Crystal record: MgHg5S6 (C222)

MgHg5S6 was derived from MgCd5Te6 (C222; itself made from CdTe by substitution) by replacing Te by S, then replacing Cd by Hg.

Method
PBEsol: plane-wave DFT (VASP), gave the structure
HSE06: hybrid DFT (VASP), at the PBEsol geometry
PET-MAD-S 1.6: machine-learned potential, relaxed for itself

Computing times, on virtual CPUs of a shared Intel Xeon server
Method | k-points | One run
PBEsol (VASP) | 4×4×4 | 3.2 min on 1 CPU
r2SCAN (VASP) | 4×4×4 | 2.9 min on 4 CPUs
r2SCANh (VASP) | 3×3×2 | 5.2 min on 16 CPUs
HSE06 (VASP) | 3×3×3 | 7.5 min on 16 CPUs
PET-MAD-S 1.6 | n/a | under 1 s on 1 CPU
One run is the wall time to compute the 12-atom cell from scratch, at fixed geometry with those k-points, plus any analysis of its bands, orbitals and charges, which differs between methods. Semilocal runs correct the energies, forces and stresses of HSE06 (VASP) for a coarse k-mesh, and a single run's time leaves them out.

Spin-orbit coupling is left out of the properties listed below, though the crystal holds Hg. The formation energy's elemental references include the S8 molecule. The HSE06 k-mesh is coarse, which can put its gap about 0.1 eV off.

Structure
The crystal is orthorhombic (C222). Its primitive cell in POSCAR format:
MgHg5S6
1.0
2.9244 -8.7662 0
2.9244 8.7662 0
0 0 5.8479
Mg Hg S
1 5 6
Direct
0 0 0
0.3339 0.6661 0
0.8357 0.1643 0.5
0.6661 0.3339 0
0.1643 0.8357 0.5
0.5 0.5 0.5
0.8365 0.6757 0.2423
0.3243 0.1635 0.7577
0.1635 0.3243 0.2423
0.6757 0.8365 0.7577
0.5 0 0.2521
0 0.5 0.7479

Properties
Band gap (eV): PBEsol gives 0.04, HSE06 gives 1.04
Formation energy (eV/atom): PBEsol gives −0.375, PET-MAD-S 1.6 gives −0.464
Volume per atom (Å³): PBEsol gives 24.99, PET-MAD-S 1.6 gives 25.55
Bulk modulus (GPa): PBEsol gives 59, PET-MAD-S 1.6 gives 55

The PBEsol gap is so narrow that the bands may be crossed or inverted. In GPAW, PBEsol gives a formation energy of −0.418 eV/atom.

Stability
At 0 K, PBEsol finds no imaginary vibration at the zone centre, though local-orbital PBEsol+D3 in the program SIESTA finds a vibration that is very soft or unstable.